BaSrGa4O8 (P-31m)

This crystal was built from BaSrAl4O8 (P-31m) by replacing Al by Ga.

Method
The geometry is from HSE06 (our DFT code, 420 eV cutoff) under symmetry constraints. Values from r2SCAN (our DFT code) and the machine-learned potential MACE-MPA-0 follow a separate relaxation.

Computing times, on virtual CPUs of a shared AMD EPYC server
Method | k-points | One run
HSE06 (our DFT code) | 5×5×3 | 56 s on 2 CPUs
HSE06 (VASP) | 3×3×2 | not given
r2SCAN (our DFT code) | 5×5×3 | 36 s on 1 CPU
r2SCAN+D3(BJ)-ATM (our DFT code) | 5×5×3 | 21 s on 1 CPU
RS-DDH (VASP) | 3×3×2 | not given
HSE06+BSE (VASP) | 5×5×3 | not given
MACE-MPA-0 | n/a | under 1 s on 1 CPU
One run is the wall time to compute the 14-atom cell from scratch, at fixed geometry with those k-points, plus any analysis of its bands, orbitals and charges, which differs between methods. One run of RS-DDH (VASP) leaves out the run for its permittivity. Semilocal runs correct the energies, forces and stresses of HSE06 (VASP) for a coarse k-mesh, and a single run's time leaves them out. The time of a method with +BSE in its name includes its semilocal bands and screening, but not the run whose gap it borrows.

Properties
Property | Method and value
Band gap (eV) | HSE06 gives 4.57, r2SCAN gives 3.49
Formation energy (eV/atom) | HSE06 gives −2.314, r2SCAN gives −2.452, MACE-MPA-0 gives −2.376
Volume per atom (Å³) | HSE06 gives 14.62, r2SCAN gives 14.57, MACE-MPA-0 gives 15.17
Bulk modulus (GPa) | MACE-MPA-0 gives 87
Harmonic-mean electron mass (m_e) | r2SCAN gives 0.357
Shear modulus (GPa) | MACE-MPA-0 gives 36

In HSE06 the gap is nearly direct; the valence edge is mainly O p; the conduction edge is mainly Ga s and O s. The hybrid RS-DDH in the program VASP disagrees on the band gap, giving 5.79 eV. Excitons were added by the Bethe-Salpeter equation (HSE06+BSE, in VASP), on PBEsol bands moved rigidly to the gap of HSE06. The equation's k-mesh and limited bands can put its refractive index 5% off, or 10% near the absorption edge. HSE06's gap is often 1 to 3 eV too narrow in a wide-gap crystal, and about 1 eV in a thin film, which puts the excitons too low by as much, and an index up to 15% too high. In HSE06+BSE, the mean refractive index at 589 nm is 1.92.

Stability
At 0 K, PBEsol in our DFT code finds it unstable, with imaginary vibration at the zone centre (down to 81i cm⁻¹).

Structure
The crystal is trigonal (P-31m). Its primitive cell in extended XYZ format, in Å:
14
Lattice="5.3915 0 0 -2.6957 4.6692 0 0 0 8.1282" pbc="T T T"
O 0 3.113 0
O 2.696 1.556 0
O 1.864 0 2.361
O 3.527 0 5.767
O -0.932 1.615 2.361
O -1.764 3.055 5.767
O 1.764 3.055 2.361
O 0.932 1.615 5.767
Ga 0 3.113 1.824
Ga 2.696 1.556 6.304
Ga 0 3.113 6.304
Ga 2.696 1.556 1.824
Sr 0 0 4.064
Ba 0 0 0

Sr has 6 O at 2.52 Å; Ga has 4 O at 1.82 to 1.84 Å.